Relaxed structures: ScGaZnO4

A uniaxial stress strained ScGaZnO4 along [11-20]. Positive strain is tensile. Indices refer to the conventional cell of the ordered crystal (R3m). The atoms and the rest of the lattice relaxed, so that the only stress is the imposed one.

ScGaZnO4 (R3m), -1.5% uniaxial strain along [11-20], relaxed in PBE (VASP):
{"group": "Cm", "cell": {"a": 5.77, "b": 3.263, "c": 8.875, "beta": 102.66}, "sites": [["Ga", "2a", 0.2144, 0, 0.6419], ["O", "2a", 0.1338, 0, 0.4106], ["O", "2a", 0.2028, 0.5, 0.1066], ["O", "2a", 0.2894, 0, 0.8725], ["O", "2a", 0.3849, 0.5, 0.6453], ["Sc", "2a", 0.4961, 0.5, 0.9877], ["Zn", "2a", 0.2786, 0.5, 0.3354]]}

ScGaZnO4 (R3m), -3% uniaxial strain along [11-20], relaxed in PBE (VASP):
{"group": "Cm", "cell": {"a": 5.803, "b": 3.213, "c": 8.915, "beta": 102.81}, "sites": [["Ga", "2a", 0.2855, 0.5, 0.3582], ["O", "2a", 0.1121, 0, 0.3547], ["O", "2a", 0.2121, 0.5, 0.1278], ["O", "2a", 0.2963, 0, 0.8929], ["O", "2a", 0.3689, 0.5, 0.589], ["Sc", "2a", 0.0037, 0, 0.0122], ["Zn", "2a", 0.2214, 0, 0.6652]]}

ScGaZnO4 (R3m), -4.5% uniaxial strain along [11-20], relaxed in PBE (VASP):
{"group": "Cm", "cell": {"a": 5.835, "b": 3.163, "c": 8.954, "beta": 102.95}, "sites": [["Ga", "2a", 0.2857, 0.5, 0.3583], ["O", "2a", 0.1094, 0, 0.3546], ["O", "2a", 0.2135, 0.5, 0.1281], ["O", "2a", 0.2953, 0, 0.8924], ["O", "2a", 0.3715, 0.5, 0.5885], ["Sc", "2a", 0.0033, 0, 0.0123], ["Zn", "2a", 0.2212, 0, 0.6658]]}

ScGaZnO4 (R3m), -4.5% uniaxial strain along [11-20], other dimensions held, relaxed in PBE (VASP):
{"group": "Cm", "cell": {"a": 5.737, "b": 3.163, "c": 8.832, "beta": 102.51}, "sites": [["Ga", "2a", 0.2857, 0.5, 0.3585], ["O", "2a", 0.1113, 0, 0.3546], ["O", "2a", 0.2133, 0.5, 0.1282], ["O", "2a", 0.2967, 0, 0.8922], ["O", "2a", 0.3686, 0.5, 0.5889], ["Sc", "2a", 0.0047, 0, 0.012], ["Zn", "2a", 0.2196, 0, 0.6657]]}
